Hexagonal Sr2Ni4Mg3Zn3 from first principles

This crystal was modelled from SrNi2Zn3 (P6/mmm) by replacing 50% of the Zn by Mg in an ordered pattern, then rearranging the Mg and Zn atoms into a pattern of space group P6/mmm.

Our DFT code relaxed the cell in r2SCAN, with our DFT code's soft PAW datasets, plane waves to 500 eV, Gaussian smearing of 0.1 eV. That geometry also served for the hybrid HSE06 (our DFT code). A copy was also relaxed with PBEsol (our DFT code).

Computing times, on virtual CPUs of a shared AMD EPYC server
Method | k-points | One run
r2SCAN (our DFT code) | 7×7×4 | 65 s on 1 CPU
r2SCAN (GPAW) | 7×7×4 | not given
PBEsol (our DFT code) | 7×7×4 | 36 s on 1 CPU
LAK (VASP) | 7×7×4 | not given
OFR2 (VASP) | 7×7×4 | not given
HSE06 (our DFT code) | 7×7×4 | 71 s on 8 CPUs
HISS (our DFT code) | 7×7×4 | 80 s on 8 CPUs
One run is the wall time to compute the 12-atom cell from scratch, at fixed geometry with those k-points, plus any analysis of its bands, orbitals and charges, which differs between methods.

A machine-learned potential finds that this structure, once disturbed, distorts and gains at least 9 meV per atom. The properties listed below are for a state with no moment on Ni. HSE06 tends to make a metal's bands too wide and its moments too large, so a GGA is often nearer to measurement. The density of states is a broadened average over interpolated bands, and can be 20% or more from the value at the Fermi level itself. The k-mesh alone can make changes of about 3% in the density of states, so its trend here is hardly resolved.

{"space_group": "P6/mmm (No. 191)", "abc_angstrom": [5.709, 5.709, 7.852], "angles": [90, 90, 120], "sites": [["Ni", "4h", 0.3333, 0.6667, 0.2704], ["Mg", "3f", 0, 0.5, 0], ["Zn", "3g", 0, 0.5, 0.5], ["Sr", "2e", 0, 0, 0.2676]]}

Property | Method and value
Formation energy (eV/atom) | r2SCAN gives −0.091, PBEsol gives −0.105
Volume per atom (Å³) | r2SCAN gives 18.47, PBEsol gives 18.04
Bulk modulus (GPa) | PBEsol gives 67
Density of states within 0.4 eV of E_F (states/eV per atom) | r2SCAN gives 0.49, HSE06 gives 0.39, PBEsol gives 0.51

It has no band gap in r2SCAN. It has none in HSE06 or HISS either. Local-orbital PBEsol in the program CP2K has no result, as it failed a test of convergence.

At 0 K, PBEsol finds it unstable, with imaginary vibration at the zone centre (down to 39i cm⁻¹). In r2SCAN another ordering, of space group P2/m, lies 26 meV/atom lower.